Magnetic moments of Ho2Mn12Sb3P4 (P-6)

The starting structure is that of Ce2Ni12P7 (P-6), with Ce replaced by Ho, Ni replaced by Mn, and the P on one of its sites replaced by Sb.

VASP relaxed the atoms and the lattice in PBE, with PBE PAW potentials (P, Mn_pv, Sb, Ho_3), a 520 eV cutoff, Gaussian smearing of 0.1 eV and 3×3×7 k-points along the computed cell's own vectors. The spins are collinear and spin–orbit coupling is left out, so no moment has an orbital part. An atom's moment is the part within a sphere round it, so the atoms' moments needn't add up to the cell's. In a test, such moments on V to Ni lay typically 0.2 to 0.4 μB from measured ordered moments. In a test, a search of spin orders like the one below ended with antiparallel spins for three in four known antiferromagnets, and with parallel ones for seven in eight ferromagnets.

Computing times, on virtual CPUs of a shared Intel Xeon server
Method | k-points | Work | Runs | Total CPU time
PBE (VASP) | 3×3×7 | 1 cell of 21 atoms, relaxed | 5 | 8.3 h
A total includes any relaxation, mostly from another method's geometry, and further runs for band edges, spin states, other properties or references, whose cells and meshes can differ.

The 4f electrons of Ho are frozen in the core, as in Ho³⁺, so no computed moment includes theirs. By Hund's rules the free ion has 10 μB, from spin and orbit together, and a crystal's field can lower that. The PBE formation energy is against the pure elements, each relaxed by the same method, and has no fitted corrections. In a test on known compounds, such values lay typically 0.05 eV per atom from measured enthalpies, and over 0.18 in one case of ten. It doesn't show whether the crystal is stable against other compounds.

Property | Method and value
Net spin moment of the 21-atom cell, without the 4f electrons of Ho | PBE gives 26.25 μB
Formation energy | PBE gives −0.388 eV/atom
Volume | PBE gives 14.77 Å³ per atom

In PBE the state given has parallel spins, and no gap or one of under 0.1 eV. Its spins started with sizes of 4 μB on Mn. The crystal was first relaxed from a start with parallel spins, and two other patterns of signs were then tried at that geometry. The first state is the one given. The nearest other had antiparallel spins that don't cancel, with a net moment of 17.21 μB for this cell, and lay 1 meV per atom of Mn above it. So small a difference leaves the true order open. The relaxation kept the symmetry of the atoms and their starting spins. Any distortions of under 0.02 Å were then averaged out.

The crystal is hexagonal, P-6 (No. 174), with a = 9.967 Å, c = 3.606 Å. These and the sites are of the conventional cell, and the computed one has 21 atoms.

Element | Site | Position | Spin moment in PBE, without the 4f electrons of Ho (μB)
P | 3k | 0.1319, 0.4203, 1/2 | −0.09
P | 1a | 0, 0, 0 | −0.12
Mn | 3k | 0.0663, 0.6231, 1/2 | 1.87
Mn | 3j | 0.1487, 0.2759, 0 | 2.00
Mn | 3k | 0.1910, 0.0656, 1/2 | 2.80
Mn | 3j | 0.4264, 0.0238, 0 | 2.26
Sb | 3j | 0.4016, 0.2709, 0 | −0.08
Ho | 1f | 2/3, 1/3, 1/2 | −0.12
Ho | 1c | 1/3, 2/3, 0 | −0.15